Relaxed structures: Ni3Al

Films of Ni3Al with (100) faces were cut to different thicknesses. Each has the bulk's composition, and bare surfaces. Indices refer to the conventional cell of the ordered crystal (Pmmn). On the hexagonal axes of the simpler crystal in which Al and Ni aren't told apart, (100) is of the type {0001}. The in-plane lattice was held at the bulk's, and all atoms relaxed.

Ni3Al (Pmmn), relaxed in r2SCAN:
{"group": "Pmmn", "origin": 2, "cell": {"a": 4.044, "b": 5.079, "c": 4.279}, "sites": [["Al", "2b", 0.25, 0.75, 0.1736], ["Ni", "2a", 0.25, 0.25, 0.1838], ["Ni", "4e", 0.25, 0.5026, 0.6737]]}

Ni3Al (Pmmn), relaxed in r2SCAN+rVV10:
{"group": "Pmmn", "origin": 2, "cell": {"a": 4.033, "b": 5.063, "c": 4.269}, "sites": [["Al", "2b", 0.25, 0.75, 0.1734], ["Ni", "2a", 0.25, 0.25, 0.1837], ["Ni", "4e", 0.25, 0.5025, 0.6734]]}

The (100) surface of Ni3Al (Pmmn), 4.0 Å film, relaxed in r2SCAN:
8
Lattice="5.0788 0 0 0 4.2794 0 0 0 15.0197" pbc="T T F"
Al 2.539 3.536 6.427
Ni 1.235 1.384 6.547
Ni 3.844 1.384 6.547
Ni 0 3.527 6.556
Ni 2.539 0.752 8.464
Ni 1.305 2.895 8.472
Ni 3.774 2.895 8.472
Al 0 0.743 8.593

The (100) surface of Ni3Al (Pmmn), 4.0 Å film, relaxed in PBEsol:
8
Lattice="5.0627 0 0 0 4.2789 0 0 0 15.0197" pbc="T T F"
Al 2.531 3.541 6.421
Ni 1.231 1.389 6.55
Ni 3.831 1.389 6.55
Ni 0 3.533 6.557
Ni 2.531 0.746 8.463
Ni 1.3 2.889 8.47
Ni 3.763 2.889 8.47
Al 0 0.738 8.599

The (100) surface of Ni3Al (Pmmn), 4.0 Å film, relaxed in r2SCAN+rVV10:
8
Lattice="5.0626 0 0 0 4.269 0 0 0 15.0197" pbc="T T F"
Al 2.531 3.528 6.417
Ni 1.23 1.381 6.55
Ni 3.833 1.381 6.55
Ni 0 3.521 6.557
Ni 2.531 0.748 8.462
Ni 1.302 2.888 8.469
Ni 3.761 2.888 8.469
Al 0 0.741 8.603

The (100) surface of Ni3Al (Pmmn), 6.1 Å film, relaxed in r2SCAN:
12
Lattice="5.0788 0 0 0 4.2794 0 0 0 17.0394" pbc="T T F"
Ni 1.25 1.378 6.531
Ni 3.829 1.378 6.531
Ni 0 3.519 6.513
Al 2.539 3.53 6.488
Al 0 0.749 8.52
Ni 2.539 0.815 8.52
Ni 1.256 2.893 8.52
Ni 3.823 2.893 8.52
Ni 1.25 1.378 10.509
Ni 3.829 1.378 10.509
Ni 0 3.519 10.526
Al 2.539 3.53 10.552

The (100) surface of Ni3Al (Pmmn), 6.1 Å film, relaxed in PBEsol:
12
Lattice="5.0627 0 0 0 4.2789 0 0 0 17.0394" pbc="T T F"
Ni 1.245 1.384 6.531
Ni 3.817 1.384 6.531
Ni 0 3.522 6.519
Al 2.531 3.536 6.484
Al 0 0.738 8.52
Ni 2.531 0.804 8.52
Ni 1.257 2.882 8.52
Ni 3.806 2.882 8.52
Ni 1.245 1.384 10.508
Ni 3.817 1.384 10.508
Ni 0 3.522 10.521
Al 2.531 3.536 10.556

The (100) surface of Ni3Al (Pmmn), 6.1 Å film, relaxed in r2SCAN+rVV10:
12
Lattice="5.0626 0 0 0 4.269 0 0 0 17.0394" pbc="T T F"
Ni 1.245 1.375 6.534
Ni 3.817 1.375 6.534
Ni 0 3.511 6.517
Al 2.531 3.522 6.482
Al 0 0.747 8.52
Ni 2.531 0.811 8.52
Ni 1.254 2.887 8.52
Ni 3.809 2.887 8.52
Ni 1.245 1.375 10.505
Ni 3.817 1.375 10.505
Ni 0 3.511 10.523
Al 2.531 3.522 10.558

The (100) surface of Ni3Al (Pmmn), 8.1 Å film, relaxed in r2SCAN:
16
Lattice="5.0788 0 0 0 4.2794 0 0 0 19.0591" pbc="T T F"
Ni 1.242 1.372 6.537
Ni 3.837 1.372 6.537
Ni 0 3.521 6.516
Al 2.539 3.523 6.475
Ni 2.539 0.802 8.503
Ni 1.251 2.882 8.507
Ni 3.828 2.882 8.507
Al 0 0.739 8.562
Al 2.539 3.54 10.497
Ni 1.288 1.397 10.552
Ni 3.79 1.397 10.552
Ni 0 3.477 10.556
Ni 2.539 0.759 12.543
Ni 1.298 2.908 12.522
Ni 3.781 2.908 12.522
Al 0 0.756 12.584

The (100) surface of Ni3Al (Pmmn), 8.1 Å film, relaxed in PBEsol:
16
Lattice="5.0627 0 0 0 4.2789 0 0 0 19.0591" pbc="T T F"
Ni 1.238 1.383 6.538
Ni 3.824 1.383 6.538
Ni 0 3.529 6.521
Al 2.531 3.533 6.474
Ni 2.531 0.799 8.504
Ni 1.25 2.877 8.51
Ni 3.812 2.877 8.51
Al 0 0.733 8.56
Ni 1.281 1.402 10.549
Ni 3.782 1.402 10.549
Al 2.531 3.545 10.499
Ni 0 3.48 10.555
Ni 2.531 0.75 12.538
Ni 1.293 2.896 12.521
Ni 3.77 2.896 12.521
Al 0 0.745 12.585

The (100) surface of Ni3Al (Pmmn), 8.1 Å film, relaxed in r2SCAN+rVV10:
16
Lattice="5.0626 0 0 0 4.269 0 0 0 19.0591" pbc="T T F"
Ni 1.237 1.369 6.543
Ni 3.825 1.369 6.543
Ni 0 3.513 6.522
Al 2.531 3.515 6.472
Ni 2.531 0.8 8.505
Ni 1.248 2.875 8.508
Ni 3.815 2.875 8.508
Al 0 0.737 8.565
Al 2.531 3.532 10.494
Ni 1.283 1.394 10.551
Ni 3.779 1.394 10.551
Ni 0 3.469 10.554
Ni 2.531 0.756 12.537
Ni 1.294 2.9 12.516
Ni 3.769 2.9 12.516
Al 0 0.754 12.587
